Crystal record: Sc5FePd4 (P4/mmm)

Sc5FePd4 was derived from Sc5RuPd4 (P4/mmm) by replacing Ru by Fe.

We optimised the atoms and lattice with plane-wave r2SCAN in our DFT code, keeping the symmetry. For comparison we relaxed it with the hybrid HISS (our DFT code), PBEsol (our DFT code) and the machine-learned potential SevenNet-l3i5.

Computing times, on virtual CPUs of a shared AMD EPYC server
Method | k-points | One run
r2SCAN (our DFT code) | 10×10×2 | 52 s on 1 CPU
PBEsol (our DFT code) | 10×10×2 | 38 s on 1 CPU
r2SCAN+SOC (VASP) | 10×10×2 | not given
r2SCAN+rVV10 (our DFT code) | 10×10×2 | 38 s on 1 CPU
MS0 (VASP) | 10×10×2 | not given
HISS (our DFT code) | 10×10×2 | 45 s on 6 CPUs
SevenNet-l3i5 | n/a | under 1 s on 1 CPU
One run is the wall time to compute the 10-atom cell from scratch, at fixed geometry with those k-points, plus any analysis of its bands, orbitals and charges, which differs between methods.

r2SCAN: This metal's shear constants change too much with the k-mesh or smearing to give. The properties listed below are for a state with no moment on Fe. HISS tends to make a metal's bands too wide and its moments too large, so a GGA is often nearer to measurement. HISS is a doubly range-separated hybrid on PBE, with exact exchange only at middle range. The density of states is a broadened average over interpolated bands, and can be 20% or more from the value at the Fermi level itself.

The crystal is tetragonal (P4/mmm). Its primitive cell in fractional coordinates:
a, b, c = 3.222, 3.222, 16.588 Å; α, β, γ = 90°, 90°, 90°
Sc 0 0 0
Sc 0 0 0.2058
Sc 0 0 0.7942
Sc 0 0 0.411
Sc 0 0 0.589
Fe 0.5 0.5 0.5
Pd 0.5 0.5 0.1045
Pd 0.5 0.5 0.8955
Pd 0.5 0.5 0.3058
Pd 0.5 0.5 0.6942

Formation energy (eV/atom): r2SCAN gives −0.727, PBEsol gives −0.748, SevenNet-l3i5 gives −0.769
Volume per atom (Å³): r2SCAN gives 17.22, HISS gives 17.36, PBEsol gives 16.77, SevenNet-l3i5 gives 17.61
Bulk modulus (GPa): r2SCAN gives 122, PBEsol gives 126, SevenNet-l3i5 gives 116
Density of states at E_F (states/eV per atom): r2SCAN gives 0.48, HISS gives 0.38, PBEsol gives 0.54
Highest phonon at Γ (cm⁻¹): PBEsol gives 311, SevenNet-l3i5 gives 267

It has no band gap in r2SCAN. It has none in HISS either.

At 0 K, PBEsol finds no imaginary vibration at the zone centre, though SevenNet-l3i5 finds it unstable, with imaginary vibration in a supercell of 40 atoms (down to 49i cm⁻¹).